Computed properties of Lu3GeS2 (C2/c)

This crystal was built from La3GeS2 (Immm) by rearranging the S and Ge atoms into a pattern of space group C2/c, then replacing La by Lu.

VASP relaxed the cell in r2SCAN, with PBE PAW potentials (S, Ge_d, Lu), a 500 eV cutoff, Gaussian smearing of 0.1 eV. A copy was also relaxed with PBEsol (VASP) and the machine-learned potential MACE-MPA-0.

Computing times, on virtual CPUs of a shared Intel Xeon server
Method | k-points | One run
r2SCAN (VASP) | 6×6×5 | not given
r2SCAN (GPAW) | 6×6×5 | 27 min on 8 CPUs
PBEsol (VASP) | 6×6×5 | not given
MACE-MPA-0 | n/a | under 1 s on 1 CPU
One run is the wall time to compute the 12-atom cell from scratch, at fixed geometry with those k-points, plus any analysis of its bands, orbitals and charges, which differs between methods.

The formation energy's elemental references include the S8 molecule. The density of states is a broadened average over interpolated bands, and can be 20% or more from the value at the Fermi level itself.

The crystal is monoclinic, C2/c (No. 15), with a = 6.762 Å, b = 11.694 Å, c = 6.767 Å, β = 109.5°. Its sites are S 4e (0, 0.2485, 1/4), 4e (0, 0.0829, 3/4); Ge 4e (0, 0.5848, 1/4); Lu 8f (0.247, 0.5825, 0.000), 4c (1/4, 1/4, 0).

Method | Formation energy (eV/atom) | Volume per atom (Å³) | Bulk modulus (GPa) | Density of states within 0.4 eV of E_F (states/eV per atom)
r2SCAN | −1.816 | 21.01 | n/a | 0.24
PBEsol | −1.654 | 20.24 | n/a | 0.25
MACE-MPA-0 | −1.594 | 21.10 | 87 | n/a

It has no band gap in r2SCAN, and the states at the Fermi level are mainly Lu d.

At 0 K, MACE-MPA-0 finds no imaginary vibration at the zone centre.